Computed properties of Li2Ga2SO3 (Pc)

This crystal was derived from LiGaO2 (Pna21) by replacing 25% of the O by S in an ordered pattern.

Method
PBEsol: plane-wave DFT (VASP), gave the structure
HSE06@PBE: hybrid DFT (GPAW), at the PBEsol geometry
SevenNet-0: machine-learned potential, relaxed for itself
r2SCAN: meta-GGA DFT (GPAW), at the PBEsol geometry

Computing times, on virtual CPUs of a shared server
Method | k-points | One run
PBEsol (VASP) | 5×4×5 | not given
r2SCAN (GPAW) | 5×4×5 | 24 min on 8 CPUs
HSE06@PBE (GPAW) | 3×2×3 | 2.3 min on 4 CPUs
SevenNet-0 | n/a | under 1 s on 1 CPU
One run is the wall time to compute the 16-atom cell from scratch, at fixed geometry with those k-points, plus any analysis of its bands, orbitals and charges, which differs between methods.

Structure
Monoclinic, Pc (No. 7), with a = 5.382 Å, b = 5.508 Å, c = 8.563 Å, β = 127.5°
Li 2a (0.118, 0.140, 0.088), 2a (0.401, 0.738, 0.378)
S 2a (0.253, 0.329, 0.374)
O 2a (0.971, 0.179, 0.610), 2a (0.758, 0.674, 0.369), 2a (0.543, 0.155, 0.154)
Ga 2a (0.664, 0.160, 0.649), 2a (0.837, 0.342, 0.378)

Li has 3 O at 1.97 to 2.09 and 1 S at 2.33 to 2.38 Å; Ga has 3 O at 1.86 to 1.88 and 1 S at 2.23 to 2.27 Å.

Properties
Property | Method and value
Band gap (eV) | PBEsol gives 2.99, HSE06@PBE gives 4.38, r2SCAN gives 3.68
Volume per atom (Å³) | PBEsol gives 12.58, SevenNet-0 gives 13.21
Bulk modulus (GPa) | SevenNet-0 gives 58
Harmonic-mean electron mass (m_e) | PBEsol gives 0.357

In PBEsol the gap is nearly direct; the valence edge is mainly S p and O p.

Stability
At 0 K, SevenNet-0 finds no imaginary vibration in a supercell of 32 atoms. Its PBEsol energy of mixing from LiGaO2 and LiGaS2 in the Pna21 structure is +57 meV/atom.